Computed properties of BAlPSb (P-4m2)

This crystal was built from GaAlPSb (P-4m2; itself made from AlP by substitution) by replacing Ga by B.

How was it computed?
We optimised the atoms and lattice with plane-wave r2SCAN in VASP, keeping the symmetry. For comparison we relaxed it with PBEsol (VASP) and the machine-learned potential PET-OMAD-S.

Computing times, on virtual CPUs of a shared Intel Xeon server
Method | k-points | One run
r2SCAN (VASP) | 9×9×3 | not given
PBEsol (VASP) | 9×9×3 | not given
rSCAN (GPAW) | 9×9×3 | 2.5 min on 4 CPUs
TASK (VASP) | 9×9×3 | not given
HSE06 (VASP) | 10×10×4 | not given
PET-OMAD-S | n/a | under 1 s on 1 CPU
One run is the wall time to compute the 8-atom cell from scratch, at fixed geometry with those k-points, plus any analysis of its bands, orbitals and charges, which differs between methods. HSE06 (VASP) takes its exact exchange from every second k-point along each axis.

The formation energy's elemental references include orthorhombic P. The hardness isn't simulated, but is estimated as 0.151 times the shear modulus, by Teter's empirical rule. In tests on known covalent crystals, that was typically within 20% of the measured hardness, and at times 50% off. It leaves out the hardening of real samples by alloying, dopants and other defects. The density of states is a broadened average over interpolated bands, and can be 20% or more from the value at the Fermi level itself.

Where are the atoms?
The crystal is tetragonal, P-4m2 (No. 115), with a = 3.741 Å, c = 11.072 Å. Its sites are Al 2g (0, 1/2, 0.1267); P 1c (1/2, 1/2, 1/2), 1b (1/2, 1/2, 0); B 2g (1/2, 0, 0.4066); Sb 2e (0, 0, 0.2875).

What does the calculation predict?
Formation energy (eV/atom): r2SCAN gives 0.016, PBEsol gives 0.095, PET-OMAD-S gives 0.060
Volume per atom (Å³): r2SCAN gives 19.37, PBEsol gives 19.04, PET-OMAD-S gives 18.89
Bulk modulus (GPa): r2SCAN gives 89, PET-OMAD-S gives 88
Vickers hardness estimate (GPa): r2SCAN gives 6.9, PET-OMAD-S gives 5.3
Density of states at E_F (states/eV per atom): r2SCAN gives 0.11, PBEsol gives 0.22
Shear modulus (GPa): r2SCAN gives 46, PET-OMAD-S gives 35

It has no band gap in r2SCAN.

What is known of its stability?
At 0 K, PBEsol finds a vibration that is very soft or unstable.